Relaxed structures: Ti2N

Films of Ti2N with (110) faces were cut to different thicknesses. Each has the bulk's composition, and bare surfaces. The in-plane lattice was held at the bulk's, and all atoms relaxed.

The (110) surface of Ti2N (I41/amd), 4.4 Å film, relaxed in PBE (GPAW):
9
Lattice="5.3209 -0.0001 0 -2.0829 4.8963 0 0 0 15.9326" pbc="T T F"
N 1.619 2.448 6.532
Ti 3.23 1.385 6.563
Ti 0.008 3.512 6.563
N 2.66 0 7.966
Ti 0.89 1.171 7.966
Ti 2.348 3.725 7.966
N 0 0 9.401
Ti 3.712 1.066 9.369
Ti -0.474 3.83 9.369

The (110) surface of Ti2N (I41/amd), 5.9 Å film, relaxed in PBE (GPAW):
12
Lattice="5.3209 -0.0001 0 -2.0829 4.8963 0 0 0 17.3989" pbc="T T F"
Ti 3.219 1.387 6.531
Ti 0.02 3.509 6.531
N 1.619 2.448 6.563
N 2.66 0 7.923
Ti 0.886 1.122 7.964
Ti 2.353 3.774 7.964
Ti 3.546 1.122 9.435
Ti -0.308 3.774 9.435
N 0 0 9.476
N -1.041 2.448 10.836
Ti 0.558 1.387 10.868
Ti 2.68 3.509 10.868

The (110) surface of Ti2N (I41/amd), 7.3 Å film, relaxed in PBE (GPAW):
15
Lattice="5.3209 -0.0001 0 -2.0829 4.8963 0 0 0 18.8652" pbc="T T F"
Ti 3.236 1.397 6.542
N 1.619 2.448 6.55
Ti 0.002 3.499 6.542
N 2.66 0 7.934
Ti 0.905 1.118 7.936
Ti 2.333 3.779 7.936
N 0 0 9.433
Ti 3.594 1.142 9.433
Ti -0.355 3.754 9.433
Ti 0.674 1.271 10.929
N -1.041 2.448 10.931
Ti 2.564 3.626 10.929
Ti 3.219 1.371 12.324
N 1.619 2.448 12.316
Ti 0.019 3.525 12.324
